Relaxed structures: In2Al5Sb7

One point defect at a time was put into In2Al5Sb7: Al vacancy (site 3 of 3); Sb vacancy (site 4 of 4). The perfect cell has 28 atoms. Its lattice was held, and the atoms relaxed.

In2Al5Sb7 (I-4m2), relaxed in PBEsol (our DFT code):
{"group": "I-4m2", "cell": {"a": 4.428, "c": 43.727}, "sites": [["Al", "2b", 0, 0, 0.5], ["Al", "4e", 0, 0, 0.0692], ["Al", "4e", 0, 0, 0.2154], ["In", "4e", 0, 0, 0.3577], ["Sb", "2c", 0, 0.5, 0.25], ["Sb", "4f", 0, 0.5, 0.1033], ["Sb", "4f", 0, 0.5, 0.5346], ["Sb", "4f", 0, 0.5, 0.6812]]}

In2Al5Sb7 (I-4m2), relaxed in SOGGA (VASP):
{"group": "I-4m2", "cell": {"a": 4.421, "c": 43.631}, "sites": [["Al", "2b", 0, 0, 0.5], ["Al", "4e", 0, 0, 0.0692], ["Al", "4e", 0, 0, 0.2154], ["In", "4e", 0, 0, 0.3577], ["Sb", "2c", 0, 0.5, 0.25], ["Sb", "4f", 0, 0.5, 0.1034], ["Sb", "4f", 0, 0.5, 0.5346], ["Sb", "4f", 0, 0.5, 0.6811]]}

A neutral Al vacancy (site 3 of 3) in In2Al5Sb7 (I-4m2), 28-atom cell, relaxed in PBEsol (our DFT code):
27
Lattice="-4.4281 4.4281 0 -4.4281 -4.4281 0 2.2141 2.2141 21.8637" pbc="T T T"
Sb -6.646 0.006 1.514
Sb -2.21 -0.006 1.514
Al -4.428 0 3.073
Al 0 0 3.08
Sb -4.459 -2.212 4.626
Sb -4.397 2.212 4.626
In -2.214 -2.214 6.324
In -2.214 2.214 6.442
Sb -2.214 -0.058 8.148
Sb -6.643 0.058 8.148
Al -4.428 0 9.703
Al 0 0 9.704
Sb -4.26 2.214 11.264
Sb -0.169 2.214 11.264
Al -2.214 -2.214 12.531
Sb -2.215 0.286 13.535
Sb -2.214 4.142 13.535
In -4.428 0 15.354
In 0 0 15.352
Sb -4.466 2.215 17.137
Sb 0.038 2.213 17.137
Al -2.214 -2.214 18.718
Al -2.214 2.214 18.652
Sb -2.216 0.015 20.253
Sb -2.212 4.413 20.253
Al -4.428 0 21.818
Al 0 0 21.808

A neutral Al vacancy (site 3 of 3) in In2Al5Sb7 (I-4m2), 28-atom cell, relaxed in SOGGA (VASP):
27
Lattice="-4.4214 4.4214 0 -4.4214 -4.4214 0 2.2107 2.2107 21.8156" pbc="T T T"
Sb -6.637 0.007 1.512
Sb -2.206 -0.007 1.512
Al -4.421 0 3.074
Al 0 0 3.083
Sb -4.459 -2.208 4.633
Sb -4.384 2.208 4.633
In -2.211 -2.211 6.319
In -2.211 2.211 6.456
Sb -2.21 -0.065 8.148
Sb -6.632 0.065 8.148
Al -4.421 0 9.706
Al 0 0 9.707
Sb -4.228 2.211 11.275
Sb -0.193 2.211 11.275
Al -2.211 -2.211 12.512
Sb -2.212 0.317 13.473
Sb -2.21 4.105 13.473
In -4.421 0 15.293
In 0 0 15.29
Sb -4.462 2.212 17.071
Sb 0.041 2.209 17.071
Al -2.211 2.211 18.586
Al -2.211 -2.211 18.662
Sb -2.214 0.018 20.195
Sb -2.207 4.403 20.195
Al -4.421 0 21.766
Al 0 0 21.752

A neutral Sb vacancy (site 4 of 4) in In2Al5Sb7 (I-4m2), 28-atom cell, relaxed in PBEsol (our DFT code):
27
Lattice="-4.4281 4.4281 0 -4.4281 -4.4281 0 2.2141 2.2141 21.8637" pbc="T T T"
Al -6.656 -2.191 0.029
Al -2.232 -2.179 0.011
Sb -6.669 0.013 1.582
Sb -2.219 0.005 1.591
Al -4.447 -0.053 3.126
Al -4.442 4.368 3.172
Sb -4.446 -2.265 4.686
Sb -4.443 2.109 4.709
In -6.675 2.069 6.46
In -2.214 2.067 6.462
Sb -6.913 -0.168 8.26
Sb -1.976 -0.169 8.262
Al -4.444 -0.789 8.939
Al -4.437 3.696 10.418
Sb -0.012 1.965 10.957
Al -2.056 -1.821 12.104
Al -2.394 2.61 12.107
Sb -2.332 0.362 13.678
Sb -2.128 4.791 13.68
In -0.017 0.263 15.347
In -4.443 0.146 15.55
Sb -4.444 2.448 17.171
Sb -0.014 2.342 17.253
Al -2.202 -2.098 18.758
Al -2.256 2.331 18.754
Sb -2.24 0.099 20.322
Sb -2.219 4.522 20.325

A neutral Sb vacancy (site 4 of 4) in In2Al5Sb7 (I-4m2), 28-atom cell, relaxed in SOGGA (VASP):
27
Lattice="-4.4214 4.4214 0 -4.4214 -4.4214 0 2.2107 2.2107 21.8156" pbc="T T T"
Al -6.645 -2.187 0.032
Al -2.229 -2.172 0.011
Sb -6.661 0.018 1.585
Sb -2.214 0.008 1.598
Al -4.441 -0.046 3.13
Al -4.434 4.363 3.183
Sb -4.439 -2.252 4.693
Sb -4.437 2.11 4.725
In -6.67 2.089 6.468
In -2.206 2.085 6.47
Sb -6.916 -0.145 8.265
Sb -1.962 -0.145 8.268
Al -4.439 -0.803 8.907
Al -4.433 3.668 10.394
Sb -0.013 1.941 10.929
Al -2.039 -1.828 12.054
Al -2.403 2.594 12.062
Sb -2.33 0.351 13.634
Sb -2.121 4.777 13.634
In -0.016 0.26 15.292
In -4.436 0.134 15.505
Sb -4.437 2.443 17.11
Sb -0.013 2.329 17.203
Al -2.195 -2.097 18.706
Al -2.256 2.327 18.701
Sb -2.238 0.1 20.273
Sb -2.214 4.515 20.277

A neutral Sb vacancy (site 4 of 4) in In2Al5Sb7 (I-4m2), 28-atom cell, relaxed in r2SCAN (our DFT code):
27
Lattice="-4.4424 4.4424 0 -4.4424 -4.4424 0 2.2212 2.2212 21.9854" pbc="T T T"
Al -6.678 -2.199 0.023
Al -2.237 -2.19 0.01
Sb -6.686 0.007 1.579
Sb -2.228 0.001 1.585
Al -4.459 -0.061 3.126
Al -4.455 4.379 3.161
Sb -4.458 -2.285 4.684
Sb -4.456 2.113 4.699
In -6.689 2.038 6.458
In -2.225 2.037 6.459
Sb -6.905 -0.204 8.262
Sb -2.006 -0.205 8.262
Al -4.456 -0.765 9.009
Al -4.457 3.752 10.459
Sb -0.016 2.014 11.026
Al -2.086 -1.812 12.213
Al -2.39 2.629 12.212
Sb -2.334 0.374 13.789
Sb -2.142 4.815 13.787
In -0.016 0.263 15.472
In -4.46 0.161 15.654
Sb -4.458 2.452 17.3
Sb -0.014 2.363 17.366
Al -2.215 -2.101 18.877
Al -2.257 2.341 18.874
Sb -2.245 0.099 20.443
Sb -2.228 4.537 20.444
